Relaxed structures: Zr2MoAu

Shear strain was applied to Zr2MoAu between [100] and [001]. The strain is the decrease of the right angle between them, in hundredths of a radian. Only the atoms relaxed in the strained cells.

Zr2MoAu (P4/mmm), relaxed in WC (Quantum ESPRESSO):
{"group": "P4/mmm", "cell": {"a": 3.387, "c": 6.526}, "sites": [["Au", "1d", 0.5, 0.5, 0.5], ["Mo", "1c", 0.5, 0.5, 0], ["Zr", "2g", 0, 0, 0.2359]]}

Zr2MoAu (P4/mmm), relaxed in MS-PBEl (VASP):
{"group": "P4/mmm", "cell": {"a": 3.414, "c": 6.548}, "sites": [["Au", "1d", 0.5, 0.5, 0.5], ["Mo", "1c", 0.5, 0.5, 0], ["Zr", "2g", 0, 0, 0.2371]]}

Zr2MoAu (P4/mmm), +0.75% shear strain between [100] and [001], relaxed in r2SCAN (our DFT code):
{"group": "P2/m", "cell": {"a": 3.415, "b": 3.415, "c": 6.583, "beta": 90.43}, "sites": [["Au", "1h", 0.5, 0.5, 0.5], ["Mo", "1e", 0.5, 0.5, 0], ["Zr", "2m", 0.0025, 0, 0.7644]]}

Zr2MoAu (P4/mmm), +0.75% shear strain between [100] and [001], relaxed in PBEsol (our DFT code):
{"group": "P2/m", "cell": {"a": 3.383, "b": 3.383, "c": 6.511, "beta": 90.43}, "sites": [["Au", "1h", 0.5, 0.5, 0.5], ["Mo", "1e", 0.5, 0.5, 0], ["Zr", "2m", 0.0021, 0, 0.7639]]}

Zr2MoAu (P4/mmm), +0.75% shear strain between [100] and [001], relaxed in r2SCAN+SOC (our DFT code):
{"group": "P2/m", "cell": {"a": 3.417, "b": 3.417, "c": 6.553, "beta": 90.43}, "sites": [["Au", "1h", 0.5, 0.5, 0.5], ["Mo", "1e", 0.5, 0.5, 0], ["Zr", "2m", 0.0026, 0, 0.7634]]}

Zr2MoAu (P4/mmm), +0.75% shear strain between [100] and [001], relaxed in MS-PBEl (VASP):
{"group": "P2/m", "cell": {"a": 3.413, "b": 3.413, "c": 6.548, "beta": 90.43}, "sites": [["Au", "1h", 0.5, 0.5, 0.5], ["Mo", "1e", 0.5, 0.5, 0], ["Zr", "2m", 0.0022, 0, 0.7629]]}

Zr2MoAu (P4/mmm), +0.75% shear strain between [100] and [001], relaxed in HSE06 (our DFT code):
{"group": "P2/m", "cell": {"a": 3.403, "b": 3.403, "c": 6.61, "beta": 90.43}, "sites": [["Au", "1h", 0.5, 0.5, 0.5], ["Mo", "1e", 0.5, 0.5, 0], ["Zr", "2m", 0.004, 0, 0.7679]]}

Zr2MoAu (P4/mmm), +0.75% shear strain between [100] and [001], relaxed in WC (SIESTA):
{"group": "P2/m", "cell": {"a": 3.386, "b": 3.386, "c": 6.552, "beta": 90.43}, "sites": [["Au", "1h", 0.5, 0.5, 0.5], ["Mo", "1e", 0.5, 0.5, 0], ["Zr", "2m", 0.002, 0, 0.7641]]}

Zr2MoAu (P4/mmm), +1.5% shear strain between [100] and [001], relaxed in r2SCAN (our DFT code):
{"group": "P2/m", "cell": {"a": 3.415, "b": 3.415, "c": 6.583, "beta": 90.86}, "sites": [["Au", "1h", 0.5, 0.5, 0.5], ["Mo", "1e", 0.5, 0.5, 0], ["Zr", "2m", 0.0049, 0, 0.7643]]}

Zr2MoAu (P4/mmm), +1.5% shear strain between [100] and [001], relaxed in PBEsol (our DFT code):
{"group": "P2/m", "cell": {"a": 3.383, "b": 3.383, "c": 6.511, "beta": 90.86}, "sites": [["Au", "1h", 0.5, 0.5, 0.5], ["Mo", "1e", 0.5, 0.5, 0], ["Zr", "2m", 0.0041, 0, 0.7639]]}

Zr2MoAu (P4/mmm), +1.5% shear strain between [100] and [001], relaxed in r2SCAN+SOC (our DFT code):
{"group": "P2/m", "cell": {"a": 3.417, "b": 3.417, "c": 6.554, "beta": 90.86}, "sites": [["Au", "1h", 0.5, 0.5, 0.5], ["Mo", "1e", 0.5, 0.5, 0], ["Zr", "2m", 0.0049, 0, 0.7633]]}

Zr2MoAu (P4/mmm), +1.5% shear strain between [100] and [001], relaxed in MS-PBEl (VASP):
{"group": "P2/m", "cell": {"a": 3.414, "b": 3.413, "c": 6.548, "beta": 90.86}, "sites": [["Au", "1h", 0.5, 0.5, 0.5], ["Mo", "1e", 0.5, 0.5, 0], ["Zr", "2m", 0.0042, 0, 0.7628]]}

Zr2MoAu (P4/mmm), +1.5% shear strain between [100] and [001], relaxed in HSE06 (our DFT code):
{"group": "P2/m", "cell": {"a": 3.404, "b": 3.403, "c": 6.61, "beta": 90.86}, "sites": [["Au", "1h", 0.5, 0.5, 0.5], ["Mo", "1e", 0.5, 0.5, 0], ["Zr", "2m", 0.0059, 0, 0.7678]]}

Zr2MoAu (P4/mmm), +1.5% shear strain between [100] and [001], relaxed in WC (SIESTA):
{"group": "P2/m", "cell": {"a": 3.387, "b": 3.386, "c": 6.552, "beta": 90.86}, "sites": [["Au", "1h", 0.5, 0.5, 0.5], ["Mo", "1e", 0.5, 0.5, 0], ["Zr", "2m", 0.0039, 0, 0.7641]]}

Zr2MoAu (P4/mmm), +2.25% shear strain between [100] and [001], relaxed in r2SCAN (our DFT code):
{"group": "P2/m", "cell": {"a": 3.415, "b": 3.415, "c": 6.583, "beta": 91.29}, "sites": [["Au", "1h", 0.5, 0.5, 0.5], ["Mo", "1e", 0.5, 0.5, 0], ["Zr", "2m", 0.0069, 0, 0.7643]]}

Zr2MoAu (P4/mmm), +2.25% shear strain between [100] and [001], relaxed in PBEsol (our DFT code):
{"group": "P2/m", "cell": {"a": 3.383, "b": 3.383, "c": 6.512, "beta": 91.29}, "sites": [["Au", "1h", 0.5, 0.5, 0.5], ["Mo", "1e", 0.5, 0.5, 0], ["Zr", "2m", 0.006, 0, 0.7639]]}

Zr2MoAu (P4/mmm), +2.25% shear strain between [100] and [001], relaxed in WC (Quantum ESPRESSO):
{"group": "P2/m", "cell": {"a": 3.387, "b": 3.387, "c": 6.527, "beta": 91.29}, "sites": [["Au", "1h", 0.5, 0.5, 0.5], ["Mo", "1e", 0.5, 0.5, 0], ["Zr", "2m", 0.0061, 0, 0.764]]}

Zr2MoAu (P4/mmm), +2.25% shear strain between [100] and [001], relaxed in r2SCAN+SOC (our DFT code):
{"group": "P2/m", "cell": {"a": 3.417, "b": 3.417, "c": 6.554, "beta": 91.29}, "sites": [["Au", "1h", 0.5, 0.5, 0.5], ["Mo", "1e", 0.5, 0.5, 0], ["Zr", "2m", 0.0068, 0, 0.7633]]}

Zr2MoAu (P4/mmm), +2.25% shear strain between [100] and [001], relaxed in MS-PBEl (VASP):
{"group": "P2/m", "cell": {"a": 3.414, "b": 3.413, "c": 6.548, "beta": 91.29}, "sites": [["Au", "1h", 0.5, 0.5, 0.5], ["Mo", "1e", 0.5, 0.5, 0], ["Zr", "2m", 0.006, 0, 0.7628]]}

Zr2MoAu (P4/mmm), +2.25% shear strain between [100] and [001], relaxed in HSE06 (our DFT code):
{"group": "P2/m", "cell": {"a": 3.404, "b": 3.403, "c": 6.61, "beta": 91.29}, "sites": [["Au", "1h", 0.5, 0.5, 0.5], ["Mo", "1e", 0.5, 0.5, 0], ["Zr", "2m", 0.0084, 0, 0.7676]]}
